Relaxed structures: SiC

Shear strain was applied to SiC between [11-20] and [0001]. The strain is the decrease of the right angle between them, in hundredths of a radian. Only the atoms relaxed in the strained cells.

SiC (P63mc), +1.8% shear strain between [11-20] and [0001], relaxed in PBE (VASP):
{"group": "Cc", "cell": {"a": 3.096, "b": 5.361, "c": 15.18, "beta": 91.03}, "sites": [["C", "4a", 0.0004, 0.3335, 0.0415], ["C", "4a", 0.0008, 0.3334, 0.708], ["C", "4a", 0.001, 0.0003, 0.8744], ["Si", "4a", 0.499, 0.4998, 0.4997], ["Si", "4a", 0.4994, 0.1665, 0.333], ["Si", "4a", 0.4994, 0.1667, 0.6665]]}

SiC (P63mc), +3.6% shear strain between [11-20] and [0001], relaxed in PBE (VASP):
{"group": "Cc", "cell": {"a": 3.096, "b": 5.361, "c": 15.182, "beta": 92.06}, "sites": [["C", "4a", 0.0008, 0.3338, 0.0415], ["C", "4a", 0.0017, 0.3335, 0.708], ["C", "4a", 0.002, 0.0009, 0.8744], ["Si", "4a", 0.4981, 0.4993, 0.4997], ["Si", "4a", 0.4987, 0.1659, 0.333], ["Si", "4a", 0.4988, 0.1667, 0.6665]]}

SiC (P63mc), +5.4% shear strain between [11-20] and [0001], relaxed in PBE (VASP):
{"group": "Cc", "cell": {"a": 3.097, "b": 5.361, "c": 15.185, "beta": 93.09}, "sites": [["C", "4a", 0.0013, 0.3345, 0.0415], ["C", "4a", 0.0025, 0.3337, 0.708], ["C", "4a", 0.0029, 0.0021, 0.8744], ["Si", "4a", 0.4972, 0.4985, 0.4997], ["Si", "4a", 0.498, 0.165, 0.333], ["Si", "4a", 0.4981, 0.1667, 0.6665]]}
